Relaxed structures: YNiCuZn

One point defect at a time was put into YNiCuZn: Y-on-Cu antisite; Zn vacancy; Ni-on-Y antisite. The perfect cell has 32 atoms. Its lattice was held, and the atoms relaxed.

A neutral Y-on-Cu antisite in YNiCuZn (R3m), 32-atom cell, relaxed in r2SCAN:
{"group": "R3m", "cell": {"a": 8.306, "c": 27.096}, "sites": [["Cu", "3a", 0, 0, 0.4015], ["Cu", "9b", 0.0035, 0.5018, 0.3955], ["Cu", "9b", 0.1671, 0.3341, 0.2339], ["Ni", "3a", 0, 0, 0.0965], ["Ni", "3a", 0, 0, 0.6066], ["Ni", "9b", 0.0024, 0.5012, 0.5977], ["Ni", "9b", 0.1675, 0.335, 0.4397], ["Y", "3a", 0, 0, 0.5038], ["Y", "3a", 0, 0, 0.877], ["Y", "3a", 0, 0, 0.9975], ["Y", "9b", 0.005, 0.5025, 0.0025], ["Y", "9b", 0.1904, 0.3807, 0.8281], ["Zn", "3a", 0, 0, 0.2556], ["Zn", "3a", 0, 0, 0.7588], ["Zn", "9b", 0.0096, 0.5048, 0.2628], ["Zn", "9b", 0.1687, 0.3374, 0.0838]]}

A neutral Y-on-Cu antisite in YNiCuZn (R3m), 32-atom cell, relaxed in PBEsol:
{"group": "R3m", "cell": {"a": 8.268, "c": 26.648}, "sites": [["Cu", "3a", 0, 0, 0.4011], ["Cu", "9b", 0.0026, 0.5013, 0.3948], ["Cu", "9b", 0.1671, 0.3341, 0.2333], ["Ni", "3a", 0, 0, 0.0963], ["Ni", "3a", 0, 0, 0.6083], ["Ni", "9b", 0.0029, 0.5015, 0.5987], ["Ni", "9b", 0.1681, 0.3362, 0.4409], ["Y", "3a", 0, 0, 0.5041], ["Y", "3a", 0, 0, 0.875], ["Y", "3a", 0, 0, 0.9968], ["Y", "9b", 0.0059, 0.5029, 0.0026], ["Y", "9b", 0.1911, 0.3823, 0.8287], ["Zn", "3a", 0, 0, 0.2569], ["Zn", "3a", 0, 0, 0.7562], ["Zn", "9b", 0.0092, 0.5046, 0.2619], ["Zn", "9b", 0.1688, 0.3376, 0.0839]]}

A neutral Zn vacancy in YNiCuZn (R3m), 32-atom cell, relaxed in r2SCAN:
{"group": "R3m", "cell": {"a": 8.306, "c": 27.096}, "sites": [["Cu", "3a", 0, 0, 0.3969], ["Cu", "3a", 0, 0, 0.8999], ["Cu", "9b", 0.0102, 0.5051, 0.3992], ["Cu", "9b", 0.1668, 0.3336, 0.2316], ["Ni", "3a", 0, 0, 0.1036], ["Ni", "3a", 0, 0, 0.5993], ["Ni", "9b", 0.0001, 0.5001, 0.6012], ["Ni", "9b", 0.172, 0.344, 0.4337], ["Y", "3a", 0, 0, 0.0015], ["Y", "3a", 0, 0, 0.4988], ["Y", "9b", 0.0022, 0.5011, 0.5004], ["Y", "9b", 0.1671, 0.3342, 0.3328], ["Zn", "3a", 0, 0, 0.2536], ["Zn", "9b", 0.1667, 0.3334, 0.5875], ["Zn", "9b", 0.1669, 0.3338, 0.0877]]}

A neutral Zn vacancy in YNiCuZn (R3m), 32-atom cell, relaxed in PBEsol:
{"group": "R3m", "cell": {"a": 8.268, "c": 26.648}, "sites": [["Cu", "3a", 0, 0, 0.396], ["Cu", "3a", 0, 0, 0.8996], ["Cu", "9b", 0.0112, 0.5056, 0.3984], ["Cu", "9b", 0.1668, 0.3336, 0.2305], ["Ni", "3a", 0, 0, 0.1048], ["Ni", "3a", 0, 0, 0.5999], ["Ni", "9b", 0, 0.5, 0.6022], ["Ni", "9b", 0.1721, 0.3442, 0.4345], ["Y", "3a", 0, 0, 0.0021], ["Y", "3a", 0, 0, 0.4986], ["Y", "9b", 0.0036, 0.5018, 0.5005], ["Y", "9b", 0.1672, 0.3345, 0.3328], ["Zn", "3a", 0, 0, 0.2531], ["Zn", "9b", 0, 0.5, 0.254], ["Zn", "9b", 0.1668, 0.3336, 0.0874]]}

A neutral Ni-on-Y antisite in YNiCuZn (R3m), 32-atom cell, relaxed in r2SCAN:
{"group": "R3m", "cell": {"a": 8.306, "c": 27.096}, "sites": [["Cu", "3a", 0, 0, 0.3984], ["Cu", "3a", 0, 0, 0.9154], ["Cu", "9b", 0.0024, 0.5012, 0.8981], ["Cu", "9b", 0.1753, 0.3506, 0.7269], ["Ni", "3a", 0, 0, 0.0094], ["Ni", "3a", 0, 0, 0.0982], ["Ni", "3a", 0, 0, 0.6026], ["Ni", "9b", 0.0017, 0.5009, 0.6017], ["Ni", "9b", 0.169, 0.338, 0.4331], ["Y", "3a", 0, 0, 0.5003], ["Y", "9b", 0.0035, 0.5017, 0.9994], ["Y", "9b", 0.0063, 0.5032, 0.4989], ["Zn", "3a", 0, 0, 0.2547], ["Zn", "3a", 0, 0, 0.7449], ["Zn", "9b", 0.0021, 0.5011, 0.2542], ["Zn", "9b", 0.1676, 0.3352, 0.0894]]}

A neutral Ni-on-Y antisite in YNiCuZn (R3m), 32-atom cell, relaxed in PBEsol:
{"group": "R3m", "cell": {"a": 8.268, "c": 26.648}, "sites": [["Cu", "3a", 0, 0, 0.3987], ["Cu", "3a", 0, 0, 0.9107], ["Cu", "9b", 0.0022, 0.5011, 0.8975], ["Cu", "9b", 0.1755, 0.351, 0.7253], ["Ni", "3a", 0, 0, 0.0041], ["Ni", "3a", 0, 0, 0.0963], ["Ni", "3a", 0, 0, 0.6041], ["Ni", "9b", 0.0034, 0.5017, 0.6039], ["Ni", "9b", 0.1692, 0.3384, 0.434], ["Y", "3a", 0, 0, 0.5013], ["Y", "9b", 0.0062, 0.5031, 0.9998], ["Y", "9b", 0.0084, 0.5042, 0.4991], ["Zn", "3a", 0, 0, 0.2541], ["Zn", "3a", 0, 0, 0.7438], ["Zn", "9b", 0.0016, 0.5008, 0.2559], ["Zn", "9b", 0.1675, 0.3349, 0.0898]]}
